Relaxed structures: LaPd2In

Hydrostatic pressure was applied to LaPd2In. The atoms and the lattice relaxed at each pressure.

LaPd2In (P63/mmc), relaxed in r2SCAN (VASP):
{"group": "P6_3/mmc", "cell": {"a": 4.667, "c": 9.388}, "sites": [["In", "2a", 0, 0, 0], ["La", "2c", "1/3", "2/3", 0.25], ["Pd", "4f", "1/3", "2/3", 0.5771]]}

LaPd2In (P63/mmc), relaxed in MS2 (VASP):
{"group": "P6_3/mmc", "cell": {"a": 4.633, "c": 9.313}, "sites": [["In", "2a", 0, 0, 0], ["La", "2c", "1/3", "2/3", 0.25], ["Pd", "4f", "1/3", "2/3", 0.5763]]}

LaPd2In (P63/mmc), at 2 GPa, relaxed in r2SCAN (VASP):
{"group": "P6_3/mmc", "cell": {"a": 4.641, "c": 9.289}, "sites": [["In", "2a", 0, 0, 0], ["La", "2c", "1/3", "2/3", 0.25], ["Pd", "4f", "1/3", "2/3", 0.5789]]}

LaPd2In (P63/mmc), at 2 GPa, relaxed in PBEsol (VASP):
{"group": "P6_3/mmc", "cell": {"a": 4.602, "c": 9.124}, "sites": [["In", "2a", 0, 0, 0], ["La", "2c", "1/3", "2/3", 0.25], ["Pd", "4f", "1/3", "2/3", 0.5805]]}

LaPd2In (P63/mmc), at 4 GPa, relaxed in r2SCAN (VASP):
{"group": "P6_3/mmc", "cell": {"a": 4.618, "c": 9.203}, "sites": [["In", "2a", 0, 0, 0], ["La", "2c", "1/3", "2/3", 0.25], ["Pd", "4f", "1/3", "2/3", 0.5803]]}

LaPd2In (P63/mmc), at 4 GPa, relaxed in PBEsol (VASP):
{"group": "P6_3/mmc", "cell": {"a": 4.58, "c": 9.048}, "sites": [["In", "2a", 0, 0, 0], ["La", "2c", "1/3", "2/3", 0.25], ["Pd", "4f", "1/3", "2/3", 0.5815]]}

LaPd2In (P63/mmc), at 8 GPa, relaxed in r2SCAN (VASP):
{"group": "P6_3/mmc", "cell": {"a": 4.576, "c": 9.061}, "sites": [["In", "2a", 0, 0, 0], ["La", "2c", "1/3", "2/3", 0.25], ["Pd", "4f", "1/3", "2/3", 0.5821]]}

LaPd2In (P63/mmc), at 8 GPa, relaxed in PBEsol (VASP):
{"group": "P6_3/mmc", "cell": {"a": 4.539, "c": 8.919}, "sites": [["In", "2a", 0, 0, 0], ["La", "2c", "1/3", "2/3", 0.25], ["Pd", "4f", "1/3", "2/3", 0.583]]}

LaPd2In (P63/mmc), at 8 GPa, relaxed in MS2 (VASP):
{"group": "P6_3/mmc", "cell": {"a": 4.547, "c": 8.967}, "sites": [["In", "2a", 0, 0, 0], ["La", "2c", "1/3", "2/3", 0.25], ["Pd", "4f", "1/3", "2/3", 0.5818]]}
